Relaxed structures: InY2AlN4

Biaxial strain was applied to InY2AlN4 in the (0001) plane. Positive strain is tensile. The atoms and the rest of the lattice relaxed, so that the only stress is the imposed one.

InY2AlN4 (P3m1), relaxed in PBEsol (VASP):
{"group": "P3m1", "cell": {"a": 3.597, "c": 10.981}, "sites": [["Al", "1b", "1/3", "2/3", 0.5038], ["In", "1b", "1/3", "2/3", 0.9981], ["N", "1b", "1/3", "2/3", 0.1956], ["N", "1b", "1/3", "2/3", 0.6719], ["N", "1c", "2/3", "1/3", 0.4657], ["N", "1c", "2/3", "1/3", 0.9393], ["Y", "1c", "2/3", "1/3", 0.256], ["Y", "1c", "2/3", "1/3", 0.7294]]}

InY2AlN4 (P3m1), -1% biaxial strain in the (0001) plane, relaxed in PBEsol (VASP):
{"group": "P3m1", "cell": {"a": 3.561, "c": 11.124}, "sites": [["Al", "1b", "1/3", "2/3", 0.5047], ["In", "1b", "1/3", "2/3", 0.9992], ["N", "1b", "1/3", "2/3", 0.1938], ["N", "1b", "1/3", "2/3", 0.6706], ["N", "1c", "2/3", "1/3", 0.4648], ["N", "1c", "2/3", "1/3", 0.9379], ["Y", "1c", "2/3", "1/3", 0.2576], ["Y", "1c", "2/3", "1/3", 0.7314]]}

InY2AlN4 (P3m1), -0.5% biaxial strain in the (0001) plane, relaxed in PBEsol (VASP):
{"group": "P3m1", "cell": {"a": 3.579, "c": 11.054}, "sites": [["Al", "1b", "1/3", "2/3", 0.5043], ["In", "1b", "1/3", "2/3", 0.9987], ["N", "1b", "1/3", "2/3", 0.1947], ["N", "1b", "1/3", "2/3", 0.6712], ["N", "1c", "2/3", "1/3", 0.4653], ["N", "1c", "2/3", "1/3", 0.9386], ["Y", "1c", "2/3", "1/3", 0.2568], ["Y", "1c", "2/3", "1/3", 0.7304]]}

InY2AlN4 (P3m1), +0.5% biaxial strain in the (0001) plane, relaxed in PBEsol (VASP):
{"group": "P3m1", "cell": {"a": 3.615, "c": 10.905}, "sites": [["Al", "1b", "1/3", "2/3", 0.5033], ["In", "1b", "1/3", "2/3", 0.9976], ["N", "1b", "1/3", "2/3", 0.1966], ["N", "1b", "1/3", "2/3", 0.6725], ["N", "1c", "2/3", "1/3", 0.4662], ["N", "1c", "2/3", "1/3", 0.9401], ["Y", "1c", "2/3", "1/3", 0.2552], ["Y", "1c", "2/3", "1/3", 0.7284]]}

InY2AlN4 (P3m1), +1% biaxial strain in the (0001) plane, relaxed in PBEsol (VASP):
{"group": "P3m1", "cell": {"a": 3.633, "c": 10.827}, "sites": [["Al", "1b", "1/3", "2/3", 0.5027], ["In", "1b", "1/3", "2/3", 0.9971], ["N", "1b", "1/3", "2/3", 0.1977], ["N", "1b", "1/3", "2/3", 0.6731], ["N", "1c", "2/3", "1/3", 0.4666], ["N", "1c", "2/3", "1/3", 0.9411], ["Y", "1c", "2/3", "1/3", 0.2542], ["Y", "1c", "2/3", "1/3", 0.7274]]}

InY2AlN4 (P3m1), +1% biaxial strain in the (0001) plane, other dimensions held, relaxed in PBEsol (VASP):
{"group": "P3m1", "cell": {"a": 3.633, "c": 10.979}, "sites": [["Al", "1b", "1/3", "2/3", 0.5039], ["In", "1b", "1/3", "2/3", 0.9979], ["N", "1b", "1/3", "2/3", 0.1966], ["N", "1b", "1/3", "2/3", 0.6724], ["N", "1c", "2/3", "1/3", 0.4659], ["N", "1c", "2/3", "1/3", 0.9397], ["Y", "1c", "2/3", "1/3", 0.2552], ["Y", "1c", "2/3", "1/3", 0.7283]]}
